Relaxed structures: MnPd2Au

The amount of Mg in MnPd2Au was varied, by putting it in place of one Mn atom in cells of 32 and 16 atoms. In each cell the atoms and the lattice relaxed.

MnPd2Au (P4/mmm), spin-polarized, relaxed in HSE06:
{"group": "P4/mmm", "cell": {"a": 4.089, "c": 3.773}, "sites": [["Au", "1c", 0.5, 0.5, 0], ["Mn", "1a", 0, 0, 0], ["Pd", "2e", 0, 0.5, 0.5]]}

MnPd2Au (P4/mmm), spin-polarized, relaxed in HSE12:
{"group": "P4/mmm", "cell": {"a": 4.102, "c": 3.759}, "sites": [["Au", "1c", 0.5, 0.5, 0], ["Mn", "1a", 0, 0, 0], ["Pd", "2e", 0, 0.5, 0.5]]}

Mg substituting for Mn in MnPd2Au (P4/mmm), 12.5% Mg, spin-polarized, relaxed in PBEsol:
{"group": "I4/mmm", "cell": {"a": 7.908, "c": 15.32}, "sites": [["Au", "8f", 0.25, 0.25, 0.25], ["Au", "8h", 0.2487, 0.2487, 0.5], ["Mg", "2a", 0, 0, 0], ["Mn", "2b", 0, 0, 0.5], ["Mn", "4c", 0, 0.5, 0], ["Mn", "4d", 0, 0.5, 0.25], ["Mn", "4e", 0, 0, 0.2492], ["Pd", "16n", 0, 0.2492, 0.3748], ["Pd", "16n", 0, 0.2527, 0.1257]]}

Mg substituting for Mn in MnPd2Au (P4/mmm), 12.5% Mg, spin-polarized, relaxed in r2SCAN:
{"group": "I4/mmm", "cell": {"a": 8.036, "c": 15.372}, "sites": [["Au", "8f", 0.25, 0.25, 0.25], ["Au", "8h", 0.2495, 0.2495, 0.5], ["Mg", "2a", 0, 0, 0], ["Mn", "2b", 0, 0, 0.5], ["Mn", "4c", 0, 0.5, 0], ["Mn", "4d", 0, 0.5, 0.25], ["Mn", "4e", 0, 0, 0.2495], ["Pd", "16n", 0, 0.2495, 0.3749], ["Pd", "16n", 0, 0.2517, 0.1255]]}

Mg substituting for Mn in MnPd2Au (P4/mmm), 25% Mg, spin-polarized, relaxed in PBEsol:
{"group": "I4/mmm", "cell": {"a": 7.923, "c": 7.664}, "sites": [["Au", "8h", 0.2495, 0.2495, 0.5], ["Mg", "2a", 0, 0, 0], ["Mn", "2b", 0, 0, 0.5], ["Mn", "4c", 0, 0.5, 0], ["Pd", "16n", 0, 0.2518, 0.2521]]}

Mg substituting for Mn in MnPd2Au (P4/mmm), 25% Mg, spin-polarized, relaxed in r2SCAN:
{"group": "I4/mmm", "cell": {"a": 8.043, "c": 7.692}, "sites": [["Au", "8h", 0.2499, 0.2499, 0], ["Mg", "2a", 0, 0, 0], ["Mn", "2b", 0, 0, 0.5], ["Mn", "4c", 0, 0.5, 0], ["Pd", "16n", 0, 0.2512, 0.2515]]}

Mg substituting for Mn in MnPd2Au (P4/mmm), 25% Mg, spin-polarized, relaxed in HSE06:
{"group": "I4/mmm", "cell": {"a": 8.181, "c": 7.558}, "sites": [["Au", "8h", 0.2498, 0.2498, 0.5], ["Mg", "2a", 0, 0, 0], ["Mn", "2b", 0, 0, 0.5], ["Mn", "4c", 0, 0.5, 0], ["Pd", "16n", 0, 0.2506, 0.2505]]}

Mg substituting for Mn in MnPd2Au (P4/mmm), 25% Mg, spin-polarized, relaxed in HSE12:
{"group": "I4/mmm", "cell": {"a": 8.22, "c": 7.504}, "sites": [["Au", "8h", 0.2497, 0.2497, 0.5], ["Mg", "2a", 0, 0, 0], ["Mn", "2b", 0, 0, 0.5], ["Mn", "4c", 0, 0.5, 0], ["Pd", "16n", 0, 0.2504, 0.2501]]}
